Relaxed structures: AlB3N4

In AlB3N4, every N atom was replaced by P or As. Each began in the structure of AlB3N4, and the atoms and the lattice relaxed within its symmetry.

AlB3As4 (Imm2), unstable to distortion according to a learned potential, relaxed in PBE+D3(BJ):
{"group": "Imm2", "cell": {"a": 3.508, "b": 13.833, "c": 6.255}, "sites": [["Al", "2a", 0, 0, 0.014], ["As", "2a", 0, 0, 0.371], ["As", "2b", 0, 0.5, 0.3021], ["As", "4d", 0, 0.2514, 0.6614], ["B", "2b", 0, 0.5, 0.0031], ["B", "4d", 0, 0.2485, 0.9936]]}
